Relaxed structures: NbV2C2

Films of NbV2C2 with (11-20) faces were cut to different thicknesses. Each has the bulk's composition, and bare surfaces. Indices refer to the conventional cell of the ordered crystal (R-3m). The in-plane lattice was held at the bulk's, and all atoms relaxed.

NbV2C2 (R-3m), relaxed in PBEsol:
{"group": "R-3m", "cell": {"a": 3.004, "c": 20.933}, "sites": [["C", "6c", 0, 0, 0.3994], ["Nb", "3a", 0, 0, 0], ["V", "6c", 0, 0, 0.2194]]}

The (11-20) surface of NbV2C2 (R-3m), 6.0 Å film, relaxed in PBEsol:
20
Lattice="7.1897 -0.0004 0 -1.2549 5.0495 0 0 0 17.5058" pbc="T T F"
C 5.557 0.57 6.49
C 0.378 4.479 6.49
Nb -0.627 2.525 6.593
V 2.293 1.169 6.759
V 3.642 3.88 6.759
Nb 0 0 7.923
C 0.883 1.986 7.925
C 5.051 3.063 7.925
V 4.457 1.165 8.046
V 1.478 3.884 8.046
V 2.106 1.359 9.46
V 3.829 3.69 9.46
C 5.679 0.538 9.581
Nb -0.627 2.525 9.582
C 0.256 4.511 9.581
V 4.269 1.356 10.747
V 1.666 3.693 10.747
Nb 0 0 10.913
C 1.005 1.954 11.016
C 4.93 3.095 11.016

The (11-20) surface of NbV2C2 (R-3m), 6.0 Å film, relaxed in r2SCAN:
20
Lattice="7.2461 0.0029 0 -1.2624 5.0798 0 0 0 17.5058" pbc="T T F"
C 5.607 0.577 6.476
C 0.377 4.506 6.476
Nb -0.631 2.54 6.579
V 2.319 1.161 6.761
V 3.665 3.922 6.761
Nb 0 0 7.91
C 0.891 1.994 7.906
C 5.093 3.089 7.906
V 4.499 1.184 8.031
V 1.485 3.899 8.031
V 2.116 1.359 9.475
V 3.867 3.724 9.475
C 5.724 0.549 9.6
Nb -0.631 2.54 9.596
C 0.26 4.534 9.6
V 4.296 1.382 10.745
V 1.688 3.701 10.745
Nb 0 0 10.927
C 1.008 1.966 11.03
C 4.976 3.117 11.03

The (11-20) surface of NbV2C2 (R-3m), 7.5 Å film, spin-polarized, relaxed in PBEsol:
25
Lattice="7.1897 -0.0004 0 -1.2549 5.0495 0 0 0 19.0078" pbc="T T F"
C 5.536 0.562 6.51
C 0.398 4.487 6.51
Nb -0.627 2.525 6.587
V 2.295 1.221 6.747
V 3.64 3.828 6.747
Nb 0 0 7.905
C 0.892 1.998 7.936
C 5.042 3.052 7.936
V 4.42 1.154 8.044
V 1.515 3.895 8.044
C 5.685 0.519 9.504
V 2.069 1.368 9.504
Nb -0.627 2.525 9.504
V 3.866 3.682 9.504
C 0.25 4.53 9.504
V 4.42 1.154 10.964
V 1.515 3.895 10.964
Nb 0 0 11.103
C 0.892 1.998 11.072
C 5.042 3.052 11.072
V 2.295 1.221 12.261
V 3.64 3.828 12.261
Nb -0.627 2.525 12.42
C 5.536 0.562 12.498
C 0.398 4.487 12.498

The (11-20) surface of NbV2C2 (R-3m), 7.5 Å film, spin-polarized, relaxed in r2SCAN (doubtful):
25
Lattice="7.2461 0.0029 0 -1.2624 5.0798 0 0 0 19.0078" pbc="T T F"
C 5.59 0.573 6.492
C 0.394 4.509 6.492
Nb -0.631 2.54 6.57
V 2.326 1.224 6.729
V 3.658 3.858 6.729
Nb 0 0 7.889
C 0.89 2.014 7.917
C 5.094 3.069 7.917
V 4.468 1.169 8.028
V 1.515 3.914 8.028
C 5.728 0.524 9.504
V 2.08 1.368 9.504
Nb -0.631 2.54 9.504
V 3.904 3.715 9.504
C 0.256 4.559 9.504
V 4.468 1.169 10.979
V 1.515 3.914 10.979
Nb 0 0 11.119
C 0.89 2.014 11.09
C 5.094 3.069 11.09
V 2.326 1.224 12.278
V 3.658 3.858 12.278
Nb -0.631 2.54 12.438
C 5.59 0.573 12.516
C 0.394 4.509 12.516

The (11-20) surface of NbV2C2 (R-3m), 9.0 Å film, relaxed in PBEsol:
30
Lattice="7.1897 -0.0004 0 -1.2549 5.0495 0 0 0 20.5097" pbc="T T F"
C 5.535 0.567 6.5
C 0.4 4.482 6.5
Nb -0.627 2.525 6.59
V 2.299 1.194 6.768
V 3.636 3.855 6.768
Nb 0 0 7.913
C 0.907 1.993 7.939
C 5.027 3.056 7.939
V 4.431 1.151 8.047
V 1.504 3.898 8.047
C 5.677 0.517 9.506
V 2.094 1.372 9.504
Nb -0.627 2.525 9.484
V 3.841 3.677 9.504
C 0.258 4.532 9.506
Nb 0 0 11.025
V 4.469 1.153 11.006
C 0.886 2.007 11.003
C 5.049 3.042 11.003
V 1.466 3.896 11.006
V 2.132 1.373 12.463
V 3.803 3.676 12.463
C 5.655 0.531 12.57
Nb -0.627 2.525 12.597
C 0.28 4.518 12.57
V 4.263 1.33 13.742
V 1.672 3.719 13.742
Nb 0 0 13.92
C 1.027 1.957 14.01
C 4.908 3.092 14.01

The (11-20) surface of NbV2C2 (R-3m), 9.0 Å film, relaxed in r2SCAN:
30
Lattice="7.2461 0.0029 0 -1.2624 5.0798 0 0 0 20.5097" pbc="T T F"
C 5.584 0.573 6.478
C 0.4 4.509 6.478
Nb -0.631 2.54 6.57
V 2.324 1.191 6.754
V 3.66 3.892 6.754
Nb 0 0 7.892
C 0.918 2.001 7.917
C 5.066 3.082 7.917
V 4.466 1.171 8.021
V 1.517 3.911 8.021
C 5.72 0.527 9.507
V 2.111 1.368 9.504
Nb -0.631 2.54 9.476
V 3.873 3.715 9.504
C 0.264 4.556 9.507
Nb 0 0 11.034
V 4.504 1.175 11.005
C 0.895 2.016 11.003
C 5.088 3.067 11.003
V 1.48 3.908 11.005
V 2.149 1.372 12.489
V 3.835 3.711 12.489
C 5.697 0.542 12.593
Nb -0.631 2.54 12.618
C 0.287 4.541 12.593
V 4.291 1.352 13.755
V 1.693 3.731 13.755
Nb 0 0 13.94
C 1.031 1.97 14.031
C 4.952 3.113 14.031

The (11-20) surface of NbV2C2 (R-3m), 10.5 Å film, relaxed in PBEsol:
35
Lattice="7.1897 -0.0004 0 -1.2549 5.0495 0 0 0 22.0117" pbc="T T F"
C 5.537 0.566 6.499
C 0.398 4.483 6.499
Nb -0.627 2.525 6.595
V 2.3 1.196 6.777
V 3.634 3.853 6.777
Nb 0 0 7.909
C 0.903 1.995 7.941
C 5.032 3.054 7.941
V 4.431 1.15 8.043
V 1.503 3.899 8.043
C 5.662 0.517 9.507
V 2.092 1.383 9.504
Nb -0.627 2.525 9.497
V 3.843 3.666 9.504
C 0.273 4.532 9.507
Nb 0 0 11.006
V 4.445 1.141 11.006
C 0.905 2.014 11.006
C 5.03 3.035 11.006
V 1.489 3.908 11.006
C 5.662 0.517 12.504
V 2.092 1.383 12.508
Nb -0.627 2.525 12.514
V 3.843 3.666 12.508
C 0.273 4.532 12.504
V 4.431 1.15 13.969
V 1.503 3.899 13.969
Nb 0 0 14.103
C 0.903 1.995 14.071
C 5.032 3.054 14.071
V 2.3 1.196 15.234
V 3.634 3.853 15.234
Nb -0.627 2.525 15.417
C 5.537 0.566 15.513
C 0.398 4.483 15.513

The (11-20) surface of NbV2C2 (R-3m), 10.5 Å film, relaxed in r2SCAN:
35
Lattice="7.2461 0.0029 0 -1.2624 5.0798 0 0 0 22.0117" pbc="T T F"
C 5.584 0.571 6.472
C 0.399 4.512 6.472
Nb -0.631 2.54 6.57
V 2.325 1.195 6.76
V 3.659 3.888 6.76
Nb 0 0 7.878
C 0.909 2.006 7.913
C 5.075 3.077 7.913
V 4.469 1.168 8.014
V 1.514 3.915 8.014
C 5.705 0.525 9.502
V 2.105 1.382 9.495
Nb -0.631 2.54 9.49
V 3.878 3.701 9.495
C 0.278 4.558 9.502
Nb 0 0 11.006
V 4.478 1.157 11.006
C 0.915 2.026 11.006
C 5.069 3.057 11.006
V 1.506 3.926 11.006
C 5.705 0.525 12.51
V 2.105 1.382 12.516
Nb -0.631 2.54 12.522
V 3.878 3.701 12.516
C 0.278 4.558 12.51
V 4.469 1.168 13.998
V 1.514 3.915 13.998
Nb 0 0 14.134
C 0.909 2.006 14.098
C 5.075 3.077 14.098
V 2.325 1.195 15.252
V 3.659 3.888 15.252
Nb -0.631 2.54 15.442
C 5.584 0.571 15.54
C 0.399 4.512 15.54
